Computed properties of NbW3Mo4 (P2)

This crystal was modelled from TaW3Mo4 (P2; itself made from Mo by substitution) by replacing Ta by Nb.

Structure relaxed by r2SCAN in the program VASP. Also run on that structure: LDA+SOC (GPAW). Relaxed separately: PBEsol (VASP) and the machine-learned potential SevenNet-0.

Computing times, on virtual CPUs of a shared Intel Xeon server
Method | k-points | One run
r2SCAN (VASP) | 15×5×8 | not given
r2SCAN (GPAW) | 15×5×8 | 9 min on 8 CPUs
PBEsol (VASP) | 15×5×8 | not given
LDA+SOC (GPAW) | 15×5×8 | 5.5 min on 8 CPUs
r2SCAN+rVV10 (VASP) | 15×5×8 | not given
SevenNet-0 | n/a | under 1 s on 1 CPU
One run is the wall time to compute the 8-atom cell from scratch, at fixed geometry with those k-points, plus any analysis of its bands, orbitals and charges, which differs between methods.

The density of states is a broadened average over interpolated bands, and can be 20% or more from the value at the Fermi level itself.

The crystal is monoclinic (P2). Its primitive cell in extended XYZ format, in Å:
8
Lattice="2.7528 0 -0.0007 0 8.9985 0 -0.9188 0 5.1797" pbc="T T T"
Mo 1.37 8.971 3.891
Mo 0.464 8.971 1.288
Mo 1.376 2.25 0
Mo 1.376 6.753 0
Nb -0.459 2.236 2.59
W 0.468 4.527 1.292
W 1.365 4.527 3.887
W -0.459 6.756 2.59

Property | r2SCAN | PBEsol | LDA+SOC | SevenNet-0
Formation energy (eV/atom) | −0.037 | −0.040 | n/a | −0.077
Volume per atom (Å³) | 16.04 | 15.71 | n/a | 16.32
Bulk modulus (GPa) | n/a | n/a | n/a | 265
Density of states at E_F (states/eV per atom) | 0.47 | 0.51 | 0.53 | n/a

It has no band gap in r2SCAN, and the states at the Fermi level are mainly Mo d and W d.

At 0 K, SevenNet-0 finds no imaginary vibration in a supercell of 64 atoms.